Relaxed structures: Hf3SSe3Te2

Biaxial strain was applied to Hf3SSe3Te2 in the (100) plane. Positive strain is tensile. Indices refer to the conventional cell of the ordered crystal (Cm). The atoms and the rest of the lattice relaxed, so that the only stress is the imposed one.

Hf3SSe3Te2 (Cm), relaxed in r2SCAN+D3(BJ) (VASP):
{"group": "Cm", "cell": {"a": 14.264, "b": 3.805, "c": 9.314, "beta": 107.78}, "sites": [["Hf", "2a", 0.0046, 0, 0.0106], ["Hf", "2a", 0.1668, 0.5, 0.329], ["Hf", "2a", 0.3325, 0, 0.656], ["S", "2a", 0.1266, 0.5, 0.046], ["Se", "2a", 0.0314, 0, 0.3057], ["Se", "2a", 0.1991, 0.5, 0.6263], ["Se", "2a", 0.303, 0, 0.3592], ["Te", "2a", 0.3467, 0, 0.9722], ["Te", "2a", 0.4894, 0.5, 0.695]]}

Hf3SSe3Te2 (Cm), relaxed in rev-vdW-DF2 (VASP):
{"group": "Cm", "cell": {"a": 14.207, "b": 3.778, "c": 9.252, "beta": 107.65}, "sites": [["Hf", "2a", 0.0051, 0, 0.0106], ["Hf", "2a", 0.1668, 0.5, 0.3291], ["Hf", "2a", 0.3322, 0, 0.6558], ["S", "2a", 0.1285, 0.5, 0.0433], ["Se", "2a", 0.0291, 0, 0.3079], ["Se", "2a", 0.197, 0.5, 0.6294], ["Se", "2a", 0.3052, 0, 0.3569], ["Te", "2a", 0.3448, 0, 0.9744], ["Te", "2a", 0.4913, 0.5, 0.6925]]}

Hf3SSe3Te2 (Cm), -1.6% biaxial strain in the (100) plane, relaxed in r2SCAN+D3(BJ) (VASP):
{"group": "Cm", "cell": {"a": 14.409, "b": 3.744, "c": 9.164, "beta": 106.94}, "sites": [["Hf", "2a", 0.0052, 0, 0.0098], ["Hf", "2a", 0.1666, 0.5, 0.3291], ["Hf", "2a", 0.3319, 0, 0.6565], ["S", "2a", 0.1268, 0.5, 0.0417], ["Se", "2a", 0.0323, 0, 0.3094], ["Se", "2a", 0.1993, 0.5, 0.6312], ["Se", "2a", 0.3018, 0, 0.3554], ["Te", "2a", 0.3489, 0, 0.9778], ["Te", "2a", 0.4873, 0.5, 0.6891]]}

Hf3SSe3Te2 (Cm), -1.6% biaxial strain in the (100) plane, relaxed in rev-vdW-DF2 (VASP):
{"group": "Cm", "cell": {"a": 14.357, "b": 3.718, "c": 9.104, "beta": 106.86}, "sites": [["Hf", "2a", 0.0059, 0, 0.0103], ["Hf", "2a", 0.1666, 0.5, 0.3293], ["Hf", "2a", 0.3315, 0, 0.6558], ["S", "2a", 0.1288, 0.5, 0.039], ["Se", "2a", 0.03, 0, 0.3117], ["Se", "2a", 0.197, 0.5, 0.6343], ["Se", "2a", 0.304, 0, 0.353], ["Te", "2a", 0.3469, 0, 0.9797], ["Te", "2a", 0.4892, 0.5, 0.6868]]}

Hf3SSe3Te2 (Cm), -0.8% biaxial strain in the (100) plane, relaxed in r2SCAN+D3(BJ) (VASP):
{"group": "Cm", "cell": {"a": 14.337, "b": 3.775, "c": 9.239, "beta": 107.35}, "sites": [["Hf", "2a", 0.0049, 0, 0.0102], ["Hf", "2a", 0.1667, 0.5, 0.329], ["Hf", "2a", 0.3322, 0, 0.6562], ["S", "2a", 0.1267, 0.5, 0.0439], ["Se", "2a", 0.0318, 0, 0.3076], ["Se", "2a", 0.1992, 0.5, 0.6287], ["Se", "2a", 0.3024, 0, 0.3573], ["Te", "2a", 0.3478, 0, 0.975], ["Te", "2a", 0.4883, 0.5, 0.692]]}

Hf3SSe3Te2 (Cm), -0.8% biaxial strain in the (100) plane, relaxed in rev-vdW-DF2 (VASP):
{"group": "Cm", "cell": {"a": 14.279, "b": 3.748, "c": 9.178, "beta": 107.25}, "sites": [["Hf", "2a", 0.0055, 0, 0.0105], ["Hf", "2a", 0.1667, 0.5, 0.3292], ["Hf", "2a", 0.3319, 0, 0.6558], ["S", "2a", 0.1287, 0.5, 0.0412], ["Se", "2a", 0.0295, 0, 0.3099], ["Se", "2a", 0.197, 0.5, 0.6318], ["Se", "2a", 0.3046, 0, 0.3549], ["Te", "2a", 0.3458, 0, 0.977], ["Te", "2a", 0.4903, 0.5, 0.6897]]}

Hf3SSe3Te2 (Cm), +0.8% biaxial strain in the (100) plane, relaxed in r2SCAN+D3(BJ) (VASP):
{"group": "Cm", "cell": {"a": 14.189, "b": 3.836, "c": 9.388, "beta": 108.23}, "sites": [["Hf", "2a", 0.0042, 0, 0.0109], ["Hf", "2a", 0.1668, 0.5, 0.3289], ["Hf", "2a", 0.3328, 0, 0.6556], ["S", "2a", 0.1265, 0.5, 0.0481], ["Se", "2a", 0.0308, 0, 0.3038], ["Se", "2a", 0.199, 0.5, 0.624], ["Se", "2a", 0.3037, 0, 0.3612], ["Te", "2a", 0.3455, 0, 0.9694], ["Te", "2a", 0.4906, 0.5, 0.6981]]}

Hf3SSe3Te2 (Cm), +0.8% biaxial strain in the (100) plane, relaxed in rev-vdW-DF2 (VASP):
{"group": "Cm", "cell": {"a": 14.134, "b": 3.808, "c": 9.327, "beta": 108.07}, "sites": [["Hf", "2a", 0.0048, 0, 0.0108], ["Hf", "2a", 0.1668, 0.5, 0.329], ["Hf", "2a", 0.3326, 0, 0.6558], ["S", "2a", 0.1284, 0.5, 0.0454], ["Se", "2a", 0.0286, 0, 0.306], ["Se", "2a", 0.1969, 0.5, 0.6269], ["Se", "2a", 0.3058, 0, 0.359], ["Te", "2a", 0.3437, 0, 0.9716], ["Te", "2a", 0.4923, 0.5, 0.6955]]}

Hf3SSe3Te2 (Cm), +1.6% biaxial strain in the (100) plane, relaxed in r2SCAN+D3(BJ) (VASP):
{"group": "Cm", "cell": {"a": 14.114, "b": 3.866, "c": 9.462, "beta": 108.69}, "sites": [["Hf", "2a", 0.0041, 0, 0.0114], ["Hf", "2a", 0.1669, 0.5, 0.329], ["Hf", "2a", 0.333, 0, 0.6556], ["S", "2a", 0.1265, 0.5, 0.0501], ["Se", "2a", 0.0303, 0, 0.3018], ["Se", "2a", 0.1988, 0.5, 0.6215], ["Se", "2a", 0.3044, 0, 0.3632], ["Te", "2a", 0.3444, 0, 0.9664], ["Te", "2a", 0.4916, 0.5, 0.701]]}

Hf3SSe3Te2 (Cm), +1.6% biaxial strain in the (100) plane, relaxed in rev-vdW-DF2 (VASP):
{"group": "Cm", "cell": {"a": 14.063, "b": 3.839, "c": 9.4, "beta": 108.5}, "sites": [["Hf", "2a", 0.0044, 0, 0.011], ["Hf", "2a", 0.1669, 0.5, 0.329], ["Hf", "2a", 0.3329, 0, 0.6557], ["S", "2a", 0.1283, 0.5, 0.0475], ["Se", "2a", 0.0282, 0, 0.304], ["Se", "2a", 0.1968, 0.5, 0.6245], ["Se", "2a", 0.3064, 0, 0.361], ["Te", "2a", 0.3426, 0, 0.9687], ["Te", "2a", 0.4934, 0.5, 0.6985]]}

Hf3SSe3Te2 (Cm), +1.6% biaxial strain in the (100) plane, other dimensions held, relaxed in r2SCAN+D3(BJ) (VASP):
{"group": "Cm", "cell": {"a": 14.284, "b": 3.866, "c": 9.462, "beta": 108.05}, "sites": [["Hf", "2a", 0.0046, 0, 0.0114], ["Hf", "2a", 0.1667, 0.5, 0.3288], ["Hf", "2a", 0.3325, 0, 0.6552], ["S", "2a", 0.1255, 0.5, 0.0495], ["Se", "2a", 0.032, 0, 0.3028], ["Se", "2a", 0.2, 0.5, 0.6226], ["Se", "2a", 0.3025, 0, 0.3622], ["Te", "2a", 0.3469, 0, 0.9682], ["Te", "2a", 0.4893, 0.5, 0.6993]]}

Hf3SSe3Te2 (Cm), +1.6% biaxial strain in the (100) plane, other dimensions held, relaxed in rev-vdW-DF2 (VASP):
{"group": "Cm", "cell": {"a": 14.229, "b": 3.839, "c": 9.401, "beta": 107.92}, "sites": [["Hf", "2a", 0.0049, 0, 0.011], ["Hf", "2a", 0.1668, 0.5, 0.3289], ["Hf", "2a", 0.3325, 0, 0.6555], ["S", "2a", 0.1273, 0.5, 0.0469], ["Se", "2a", 0.0299, 0, 0.305], ["Se", "2a", 0.1979, 0.5, 0.6255], ["Se", "2a", 0.3046, 0, 0.3601], ["Te", "2a", 0.3451, 0, 0.9704], ["Te", "2a", 0.4911, 0.5, 0.6968]]}
